Relaxed structures: AgCrTe2

Films of AgCrTe2 with (11-20) faces were cut to different thicknesses. Each has the bulk's composition, and bare surfaces. Indices refer to the conventional cell of the ordered crystal (R3m). The in-plane lattice was held at the bulk's, and all atoms relaxed.

The (11-20) surface of AgCrTe2 (R3m), 4.1 Å film, spin-polarized, relaxed in PBE:
8
Lattice="7.6222 0 0 -2.2165 6.7654 0 0 0 15.0552" pbc="T T F"
Te 4.509 4.687 6.113
Te 0.962 2.085 6.486
Cr 6.451 3.341 7.449
Ag 3.537 2.443 7.457
Ag 2.429 5.826 7.598
Cr 5.343 6.724 7.606
Te -0.146 5.468 8.569
Te 5.617 1.304 8.942

The (11-20) surface of AgCrTe2 (R3m), 6.2 Å film, spin-polarized, relaxed in PBE:
12
Lattice="7.6222 0 0 -2.2165 6.7654 0 0 0 17.1103" pbc="T T F"
Te 4.624 5.147 6.286
Te 0.848 1.648 6.534
Ag 3.275 2.818 6.98
Cr 6.462 3.331 6.97
Te 5.305 1.481 8.555
Te 0.077 5.084 8.555
Ag 2.862 5.281 8.555
Cr -2.121 6.7 8.555
Ag 3.275 2.818 10.13
Cr 6.462 3.331 10.141
Te 0.848 1.648 10.576
Te 4.624 5.147 10.824

The (11-20) surface of AgCrTe2 (R3m), 8.2 Å film, spin-polarized, relaxed in PBE:
16
Lattice="7.6222 0 0 -2.2165 6.7654 0 0 0 19.1655" pbc="T T F"
Te 4.613 5.165 6.224
Te 0.87 1.713 6.56
Cr 6.456 3.386 6.951
Ag 3.305 2.842 7.057
Ag 2.624 5.474 8.204
Cr -2.164 6.7 8.487
Te 5.422 1.623 8.63
Te -0.045 4.976 8.714
Te 1.063 1.593 10.451
Te 4.314 5.006 10.535
Cr -1.056 3.317 10.678
Ag 3.733 2.092 10.962
Ag 2.196 6.225 12.109
Cr 7.564 0.004 12.215
Te -0.238 5.095 12.606
Te 5.721 1.782 12.941
